Relaxed structures: Ti4N

In Ti4N, a fraction x of the Ti atoms was replaced by V. Every composition used one cell of 10 atoms with 8 of these sites, and the atoms and the lattice relaxed.

Ti4N (Pm-3m), relaxed in PBEsol (our DFT code):
{"group": "Pm-3m", "cell": {"a": 4.12}, "sites": [["N", "1b", 0.5, 0.5, 0.5], ["Ti", "1a", 0, 0, 0], ["Ti", "3c", 0, 0.5, 0.5]]}

Ti4N (Pm-3m), relaxed in MS-PBEl (VASP):
{"group": "Pm-3m", "cell": {"a": 4.173}, "sites": [["N", "1b", 0.5, 0.5, 0.5], ["Ti", "1a", 0, 0, 0], ["Ti", "3c", 0, 0.5, 0.5]]}

Ti4N (Pm-3m), relaxed in HSE06 (our DFT code):
{"group": "Pm-3m", "cell": {"a": 4.143}, "sites": [["N", "1b", 0.5, 0.5, 0.5], ["Ti", "1a", 0, 0, 0], ["Ti", "3c", 0, 0.5, 0.5]]}

Ti4N (Pm-3m), relaxed in HISS (our DFT code):
{"group": "Pm-3m", "cell": {"a": 4.135}, "sites": [["N", "1b", 0.5, 0.5, 0.5], ["Ti", "1a", 0, 0, 0], ["Ti", "3c", 0, 0.5, 0.5]]}

Ti5V3N2 (I4/mmm), unstable to distortion according to a learned potential, relaxed in r2SCAN (our DFT code):
{"group": "I4/mmm", "cell": {"a": 5.792, "c": 8.029}, "sites": [["N", "4e", 0, 0, 0.2532], ["Ti", "2a", 0, 0, 0], ["Ti", "8f", 0.25, 0.25, 0.25], ["V", "2b", 0, 0, 0.5], ["V", "4c", 0, 0.5, 0]]}

Ti5V3N2 (I4/mmm), unstable to distortion according to a learned potential, relaxed in HSE06 (our DFT code):
{"group": "I4/mmm", "cell": {"a": 5.761, "c": 7.993}, "sites": [["N", "4e", 0, 0, 0.2533], ["Ti", "2a", 0, 0, 0], ["Ti", "8f", 0.25, 0.25, 0.25], ["V", "2b", 0, 0, 0.5], ["V", "4c", 0, 0.5, 0]]}

Ti5V3N2 (I4/mmm), unstable to distortion according to a learned potential, relaxed in HISS (our DFT code):
{"group": "I4/mmm", "cell": {"a": 5.748, "c": 7.963}, "sites": [["N", "4e", 0, 0, 0.2538], ["Ti", "2a", 0, 0, 0], ["Ti", "8f", 0.25, 0.25, 0.25], ["V", "2b", 0, 0, 0.5], ["V", "4c", 0, 0.5, 0]]}

Ti2V2N (P4/mmm), relaxed in PBEsol (our DFT code):
{"group": "P4/mmm", "cell": {"a": 4.098, "c": 3.83}, "sites": [["N", "1d", 0.5, 0.5, 0.5], ["Ti", "2e", 0, 0.5, 0.5], ["V", "1a", 0, 0, 0], ["V", "1c", 0.5, 0.5, 0]]}

Ti2V2N (P4/mmm), relaxed in MS-PBEl (VASP):
{"group": "P4/mmm", "cell": {"a": 4.128, "c": 3.899}, "sites": [["N", "1d", 0.5, 0.5, 0.5], ["Ti", "2e", 0, 0.5, 0.5], ["V", "1a", 0, 0, 0], ["V", "1c", 0.5, 0.5, 0]]}

Ti2V2N (P4/mmm), relaxed in r2SCAN (our DFT code):
{"group": "P4/mmm", "cell": {"a": 4.121, "c": 3.872}, "sites": [["N", "1d", 0.5, 0.5, 0.5], ["Ti", "2e", 0, 0.5, 0.5], ["V", "1a", 0, 0, 0], ["V", "1c", 0.5, 0.5, 0]]}

Ti2V2N (P4/mmm), relaxed in HSE06 (our DFT code):
{"group": "P4/mmm", "cell": {"a": 4.087, "c": 3.872}, "sites": [["N", "1d", 0.5, 0.5, 0.5], ["Ti", "2e", 0, 0.5, 0.5], ["V", "1a", 0, 0, 0], ["V", "1c", 0.5, 0.5, 0]]}

Ti2V2N (P4/mmm), relaxed in HISS (our DFT code):
{"group": "P4/mmm", "cell": {"a": 4.077, "c": 3.861}, "sites": [["N", "1d", 0.5, 0.5, 0.5], ["Ti", "2e", 0, 0.5, 0.5], ["V", "1a", 0, 0, 0], ["V", "1c", 0.5, 0.5, 0]]}

TiV3N (P4/mmm), relaxed in PBEsol (our DFT code):
{"group": "P4/mmm", "cell": {"a": 3.853, "c": 4.137}, "sites": [["N", "1d", 0.5, 0.5, 0.5], ["Ti", "1c", 0.5, 0.5, 0], ["V", "1a", 0, 0, 0], ["V", "2e", 0, 0.5, 0.5]]}

TiV3N (P4/mmm), relaxed in r2SCAN (our DFT code):
{"group": "P4/mmm", "cell": {"a": 3.873, "c": 4.182}, "sites": [["N", "1d", 0.5, 0.5, 0.5], ["Ti", "1c", 0.5, 0.5, 0], ["V", "1a", 0, 0, 0], ["V", "2e", 0, 0.5, 0.5]]}

TiV3N (P4/mmm), relaxed in HSE06 (our DFT code):
{"group": "P4/mmm", "cell": {"a": 3.828, "c": 4.212}, "sites": [["N", "1d", 0.5, 0.5, 0.5], ["Ti", "1c", 0.5, 0.5, 0], ["V", "1a", 0, 0, 0], ["V", "2e", 0, 0.5, 0.5]]}

TiV3N (P4/mmm), relaxed in HISS (our DFT code):
{"group": "P4/mmm", "cell": {"a": 3.805, "c": 4.23}, "sites": [["N", "1d", 0.5, 0.5, 0.5], ["Ti", "1c", 0.5, 0.5, 0], ["V", "1a", 0, 0, 0], ["V", "2e", 0, 0.5, 0.5]]}

V4N (Pm-3m), relaxed in HSE06 (our DFT code):
{"group": "Pm-3m", "cell": {"a": 3.879}, "sites": [["N", "1b", 0.5, 0.5, 0.5], ["V", "1a", 0, 0, 0], ["V", "3c", 0, 0.5, 0.5]]}

V4N (Pm-3m), relaxed in HISS (our DFT code):
{"group": "Pm-3m", "cell": {"a": 3.86}, "sites": [["N", "1b", 0.5, 0.5, 0.5], ["V", "1a", 0, 0, 0], ["V", "3c", 0, 0.5, 0.5]]}
